Relaxed structures: IrSi

One point defect at a time was put into IrSi: Si vacancy; Ir-on-Si antisite; Ir vacancy. The perfect cell has 32 atoms. Its lattice was held, and the atoms relaxed.

A neutral Si vacancy in IrSi (P213), 32-atom cell, relaxed in PBEsol (VASP):
{"group": "R3", "cell": {"a": 13.376, "c": 8.191}, "sites": [["Ir", "3a", 0, 0, 0.0961], ["Ir", "9b", 0.0008, 0.5008, 0.084], ["Ir", "9b", 0.0263, 0.1416, 0.6409], ["Ir", "9b", 0.0265, 0.7209, 0.9743], ["Ir", "9b", 0.0281, 0.2174, 0.9721], ["Ir", "9b", 0.1852, 0.4644, 0.9661], ["Si", "9b", 0.0502, 0.8583, 0.2018], ["Si", "9b", 0.0541, 0.358, 0.1963], ["Si", "9b", 0.1372, 0.1133, 0.8613], ["Si", "9b", 0.1508, 0.6971, 0.1916], ["Si", "9b", 0.1652, 0.8318, 0.7428]]}

A neutral Ir-on-Si antisite in IrSi (P213), 32-atom cell, relaxed in PBEsol (VASP):
{"group": "R3", "cell": {"a": 13.376, "c": 8.191}, "sites": [["Ir", "3a", 0, 0, 0.0716], ["Ir", "3a", 0, 0, 0.4051], ["Ir", "9b", 0.0009, 0.5002, 0.0831], ["Ir", "9b", 0.0266, 0.7202, 0.9739], ["Ir", "9b", 0.027, 0.2184, 0.9727], ["Ir", "9b", 0.032, 0.145, 0.647], ["Ir", "9b", 0.1817, 0.4586, 0.9668], ["Si", "9b", 0.0516, 0.8614, 0.2018], ["Si", "9b", 0.0529, 0.3566, 0.198], ["Si", "9b", 0.1401, 0.1156, 0.8619], ["Si", "9b", 0.1486, 0.6987, 0.1936], ["Si", "9b", 0.1647, 0.8303, 0.7423]]}

A neutral Ir vacancy in IrSi (P213), 32-atom cell, relaxed in PBEsol (VASP):
{"group": "R3", "cell": {"a": 13.376, "c": 8.191}, "sites": [["Ir", "9b", 0.0264, 0.6402, 0.1456], ["Ir", "9b", 0.0301, 0.2108, 0.4726], ["Ir", "9b", 0.0304, 0.1412, 0.1364], ["Ir", "9b", 0.1626, 0.3334, 0.9163], ["Ir", "9b", 0.1942, 0.4722, 0.4674], ["Si", "3a", 0, 0, 0.8994], ["Si", "9b", 0.0514, 0.3539, 0.6933], ["Si", "9b", 0.0523, 0.8597, 0.7027], ["Si", "9b", 0.1403, 0.1156, 0.362], ["Si", "9b", 0.144, 0.6982, 0.6991], ["Si", "9b", 0.1669, 0.8309, 0.244]]}
